Relaxed structures: B5P3As2

Biaxial strain was applied to B5P3As2 in the (0001) plane. Positive strain is tensile. Indices refer to the conventional cell of the ordered crystal (R3m). On the cubic axes of the simpler crystal in which P and As aren't told apart, (0001) is of the type {111}. The atoms and the rest of the lattice relaxed, so that the only stress is the imposed one.

B5P3As2 (R3m), relaxed in SCAN (VASP):
{"group": "R3m", "cell": {"a": 3.272, "c": 40.076}, "sites": [["As", "3a", 0, 0, 0.2516], ["As", "3a", 0, 0, 0.8491], ["B", "3a", 0, 0, 0.0008], ["B", "3a", 0, 0, 0.2002], ["B", "3a", 0, 0, 0.3991], ["B", "3a", 0, 0, 0.603], ["B", "3a", 0, 0, 0.7971], ["P", "3a", 0, 0, 0.0496], ["P", "3a", 0, 0, 0.4481], ["P", "3a", 0, 0, 0.6514]]}

B5P3As2 (R3m), +1% biaxial strain in the (0001) plane, relaxed in r2SCAN (VASP):
{"group": "R3m", "cell": {"a": 3.31, "c": 40.08}, "sites": [["As", "3a", 0, 0, 0.1509], ["As", "3a", 0, 0, 0.7484], ["B", "3a", 0, 0, 0.2029], ["B", "3a", 0, 0, 0.3971], ["B", "3a", 0, 0, 0.601], ["B", "3a", 0, 0, 0.7999], ["B", "3a", 0, 0, 0.9992], ["P", "3a", 0, 0, 0.3485], ["P", "3a", 0, 0, 0.5519], ["P", "3a", 0, 0, 0.9502]]}

B5P3As2 (R3m), +1% biaxial strain in the (0001) plane, relaxed in PBEsol (Quantum ESPRESSO):
{"group": "R3m", "cell": {"a": 3.304, "c": 39.983}, "sites": [["As", "3a", 0, 0, 0.151], ["As", "3a", 0, 0, 0.7483], ["B", "3a", 0, 0, 0.2031], ["B", "3a", 0, 0, 0.397], ["B", "3a", 0, 0, 0.601], ["B", "3a", 0, 0, 0.7999], ["B", "3a", 0, 0, 0.9992], ["P", "3a", 0, 0, 0.3483], ["P", "3a", 0, 0, 0.5519], ["P", "3a", 0, 0, 0.9502]]}

B5P3As2 (R3m), +1% biaxial strain in the (0001) plane, relaxed in SCAN (VASP):
{"group": "R3m", "cell": {"a": 3.304, "c": 40.001}, "sites": [["As", "3a", 0, 0, 0.2516], ["As", "3a", 0, 0, 0.8492], ["B", "3a", 0, 0, 0.0007], ["B", "3a", 0, 0, 0.2001], ["B", "3a", 0, 0, 0.3991], ["B", "3a", 0, 0, 0.6029], ["B", "3a", 0, 0, 0.7971], ["P", "3a", 0, 0, 0.0497], ["P", "3a", 0, 0, 0.4482], ["P", "3a", 0, 0, 0.6514]]}

B5P3As2 (R3m), +1% biaxial strain in the (0001) plane, relaxed in LDA (CP2K):
{"group": "R3m", "cell": {"a": 3.276, "c": 39.658}, "sites": [["As", "3a", 0, 0, 0.1509], ["As", "3a", 0, 0, 0.7484], ["B", "3a", 0, 0, 0.2029], ["B", "3a", 0, 0, 0.3972], ["B", "3a", 0, 0, 0.6009], ["B", "3a", 0, 0, 0.7999], ["B", "3a", 0, 0, 0.9993], ["P", "3a", 0, 0, 0.3485], ["P", "3a", 0, 0, 0.5518], ["P", "3a", 0, 0, 0.9502]]}

B5P3As2 (R3m), +2% biaxial strain in the (0001) plane, relaxed in r2SCAN (VASP):
{"group": "R3m", "cell": {"a": 3.343, "c": 40.009}, "sites": [["As", "3a", 0, 0, 0.2517], ["As", "3a", 0, 0, 0.8492], ["B", "3a", 0, 0, 0.0007], ["B", "3a", 0, 0, 0.2], ["B", "3a", 0, 0, 0.399], ["B", "3a", 0, 0, 0.6028], ["B", "3a", 0, 0, 0.797], ["P", "3a", 0, 0, 0.0498], ["P", "3a", 0, 0, 0.4482], ["P", "3a", 0, 0, 0.6515]]}

B5P3As2 (R3m), +2% biaxial strain in the (0001) plane, relaxed in PBEsol (Quantum ESPRESSO):
{"group": "R3m", "cell": {"a": 3.337, "c": 39.899}, "sites": [["As", "3a", 0, 0, 0.2518], ["As", "3a", 0, 0, 0.8491], ["B", "3a", 0, 0, 0.0007], ["B", "3a", 0, 0, 0.2], ["B", "3a", 0, 0, 0.3989], ["B", "3a", 0, 0, 0.6029], ["B", "3a", 0, 0, 0.7969], ["P", "3a", 0, 0, 0.0499], ["P", "3a", 0, 0, 0.4481], ["P", "3a", 0, 0, 0.6517]]}

B5P3As2 (R3m), +2% biaxial strain in the (0001) plane, relaxed in SCAN (VASP):
{"group": "R3m", "cell": {"a": 3.337, "c": 39.927}, "sites": [["As", "3a", 0, 0, 0.1507], ["As", "3a", 0, 0, 0.7483], ["B", "3a", 0, 0, 0.2029], ["B", "3a", 0, 0, 0.3972], ["B", "3a", 0, 0, 0.601], ["B", "3a", 0, 0, 0.8], ["B", "3a", 0, 0, 0.9994], ["P", "3a", 0, 0, 0.3485], ["P", "3a", 0, 0, 0.5517], ["P", "3a", 0, 0, 0.9503]]}

B5P3As2 (R3m), +2% biaxial strain in the (0001) plane, relaxed in LDA (CP2K):
{"group": "R3m", "cell": {"a": 3.309, "c": 39.582}, "sites": [["As", "3a", 0, 0, 0.1508], ["As", "3a", 0, 0, 0.7484], ["B", "3a", 0, 0, 0.2029], ["B", "3a", 0, 0, 0.3973], ["B", "3a", 0, 0, 0.601], ["B", "3a", 0, 0, 0.8], ["B", "3a", 0, 0, 0.9993], ["P", "3a", 0, 0, 0.3485], ["P", "3a", 0, 0, 0.5517], ["P", "3a", 0, 0, 0.9501]]}

B5P3As2 (R3m), +3% biaxial strain in the (0001) plane, relaxed in r2SCAN (VASP):
{"group": "R3m", "cell": {"a": 3.375, "c": 39.94}, "sites": [["As", "3a", 0, 0, 0.1507], ["As", "3a", 0, 0, 0.7483], ["B", "3a", 0, 0, 0.203], ["B", "3a", 0, 0, 0.3973], ["B", "3a", 0, 0, 0.601], ["B", "3a", 0, 0, 0.8001], ["B", "3a", 0, 0, 0.9993], ["P", "3a", 0, 0, 0.3484], ["P", "3a", 0, 0, 0.5518], ["P", "3a", 0, 0, 0.9501]]}

B5P3As2 (R3m), +3% biaxial strain in the (0001) plane, relaxed in PBEsol (Quantum ESPRESSO):
{"group": "R3m", "cell": {"a": 3.37, "c": 39.818}, "sites": [["As", "3a", 0, 0, 0.2518], ["As", "3a", 0, 0, 0.8492], ["B", "3a", 0, 0, 0.0007], ["B", "3a", 0, 0, 0.1999], ["B", "3a", 0, 0, 0.3989], ["B", "3a", 0, 0, 0.6028], ["B", "3a", 0, 0, 0.7969], ["P", "3a", 0, 0, 0.0499], ["P", "3a", 0, 0, 0.4482], ["P", "3a", 0, 0, 0.6517]]}

B5P3As2 (R3m), +3% biaxial strain in the (0001) plane, relaxed in SCAN (VASP):
{"group": "R3m", "cell": {"a": 3.37, "c": 39.857}, "sites": [["As", "3a", 0, 0, 0.1506], ["As", "3a", 0, 0, 0.7483], ["B", "3a", 0, 0, 0.2029], ["B", "3a", 0, 0, 0.3973], ["B", "3a", 0, 0, 0.601], ["B", "3a", 0, 0, 0.8001], ["B", "3a", 0, 0, 0.9994], ["P", "3a", 0, 0, 0.3485], ["P", "3a", 0, 0, 0.5517], ["P", "3a", 0, 0, 0.9502]]}

B5P3As2 (R3m), +3% biaxial strain in the (0001) plane, relaxed in LDA (CP2K):
{"group": "R3m", "cell": {"a": 3.341, "c": 39.51}, "sites": [["As", "3a", 0, 0, 0.1507], ["As", "3a", 0, 0, 0.7483], ["B", "3a", 0, 0, 0.203], ["B", "3a", 0, 0, 0.3974], ["B", "3a", 0, 0, 0.601], ["B", "3a", 0, 0, 0.8001], ["B", "3a", 0, 0, 0.9994], ["P", "3a", 0, 0, 0.3484], ["P", "3a", 0, 0, 0.5517], ["P", "3a", 0, 0, 0.9501]]}

B5P3As2 (R3m), +3% biaxial strain in the (0001) plane, other dimensions held, relaxed in r2SCAN (VASP) (doubtful: two programs disagree under PBEsol):
{"group": "R3m", "cell": {"a": 3.375, "c": 40.127}, "sites": [["As", "3a", 0, 0, 0.1508], ["As", "3a", 0, 0, 0.7483], ["B", "3a", 0, 0, 0.203], ["B", "3a", 0, 0, 0.3973], ["B", "3a", 0, 0, 0.601], ["B", "3a", 0, 0, 0.8001], ["B", "3a", 0, 0, 0.9993], ["P", "3a", 0, 0, 0.3485], ["P", "3a", 0, 0, 0.5518], ["P", "3a", 0, 0, 0.9502]]}

B5P3As2 (R3m), +3% biaxial strain in the (0001) plane, other dimensions held, relaxed in PBEsol (Quantum ESPRESSO) (doubtful: two programs disagree under PBEsol):
{"group": "R3m", "cell": {"a": 3.37, "c": 40.092}, "sites": [["As", "3a", 0, 0, 0.2518], ["As", "3a", 0, 0, 0.8491], ["B", "3a", 0, 0, 0.0007], ["B", "3a", 0, 0, 0.1999], ["B", "3a", 0, 0, 0.3989], ["B", "3a", 0, 0, 0.6029], ["B", "3a", 0, 0, 0.7969], ["P", "3a", 0, 0, 0.0499], ["P", "3a", 0, 0, 0.4481], ["P", "3a", 0, 0, 0.6517]]}

B5P3As2 (R3m), +3% biaxial strain in the (0001) plane, other dimensions held, relaxed in SCAN (VASP):
{"group": "R3m", "cell": {"a": 3.37, "c": 40.077}, "sites": [["As", "3a", 0, 0, 0.1507], ["As", "3a", 0, 0, 0.7483], ["B", "3a", 0, 0, 0.2028], ["B", "3a", 0, 0, 0.3973], ["B", "3a", 0, 0, 0.6009], ["B", "3a", 0, 0, 0.8], ["B", "3a", 0, 0, 0.9994], ["P", "3a", 0, 0, 0.3486], ["P", "3a", 0, 0, 0.5517], ["P", "3a", 0, 0, 0.9503]]}

B5P3As2 (R3m), +3% biaxial strain in the (0001) plane, other dimensions held, relaxed in LDA (CP2K):
{"group": "R3m", "cell": {"a": 3.341, "c": 39.737}, "sites": [["As", "3a", 0, 0, 0.1507], ["As", "3a", 0, 0, 0.7483], ["B", "3a", 0, 0, 0.2029], ["B", "3a", 0, 0, 0.3973], ["B", "3a", 0, 0, 0.601], ["B", "3a", 0, 0, 0.8001], ["B", "3a", 0, 0, 0.9993], ["P", "3a", 0, 0, 0.3485], ["P", "3a", 0, 0, 0.5517], ["P", "3a", 0, 0, 0.9501]]}
